Relaxed structures: Y3AlO6

The crystal structure of Y3AlO6 at 9 GPa was changed from R3 to Cmc21 or R-3. The composition was held, and the atoms and the lattice relaxed at 9 GPa within each structure's symmetry.

Y3AlO6 (R3), at 9 GPa, relaxed in r2SCAN (VASP):
{"group": "R3", "cell": {"a": 5.485, "c": 13.72}, "sites": [["Al", "3a", 0, 0, 0.1502], ["O", "9b", 0.028, 0.7424, 0.2394], ["O", "9b", 0.0628, 0.3431, 0.7485], ["Y", "3a", 0, 0, 0.3726], ["Y", "3a", 0, 0, 0.6429], ["Y", "3a", 0, 0, 0.8707]]}

Y3AlO6 (Cmc21), at 9 GPa, relaxed in r2SCAN (VASP):
{"group": "Cmc2_1", "cell": {"a": 8.655, "b": 10.835, "c": 5.282}, "sites": [["Al", "4a", 0, 0.1941, 0.4952], ["O", "4a", 0, 0.0426, 0.3699], ["O", "4a", 0, 0.2159, 0.822], ["O", "8b", 0.1549, 0.261, 0.329], ["O", "8b", 0.1604, 0.4838, 0.8018], ["Y", "4a", 0, 0.3959, 0.0752], ["Y", "8b", 0.1916, 0.1056, 0.03]]}

Y3AlO6 (Cmc21), at 9 GPa, relaxed in PBEsol (Quantum ESPRESSO):
{"group": "Cmc2_1", "cell": {"a": 8.601, "b": 10.771, "c": 5.261}, "sites": [["Al", "4a", 0, 0.1937, 0.4959], ["O", "4a", 0, 0.041, 0.3662], ["O", "4a", 0, 0.2166, 0.8251], ["O", "8b", 0.1563, 0.2611, 0.3272], ["O", "8b", 0.1602, 0.4839, 0.8027], ["Y", "4a", 0, 0.3959, 0.0768], ["Y", "8b", 0.1915, 0.1053, 0.0301]]}

Y3AlO6 (R-3), at 9 GPa, relaxed in r2SCAN (VASP):
{"group": "R-3", "cell": {"a": 9.128, "c": 10.315}, "sites": [["Al", "3a", 0, 0, 0], ["Al", "3b", 0, 0, 0.5], ["O", "18f", 0.0275, 0.8341, 0.9019], ["O", "18f", 0.0276, 0.8457, 0.3923], ["Y", "18f", 0.0425, 0.7734, 0.7001]]}

Y3AlO6 (R-3), at 9 GPa, relaxed in PBEsol (Quantum ESPRESSO):
{"group": "R-3", "cell": {"a": 9.097, "c": 10.263}, "sites": [["Al", "3a", 0, 0, 0], ["Al", "3b", 0, 0, 0.5], ["O", "18f", 0.0278, 0.8331, 0.9019], ["O", "18f", 0.0279, 0.8452, 0.3917], ["Y", "18f", 0.0426, 0.7734, 0.6999]]}
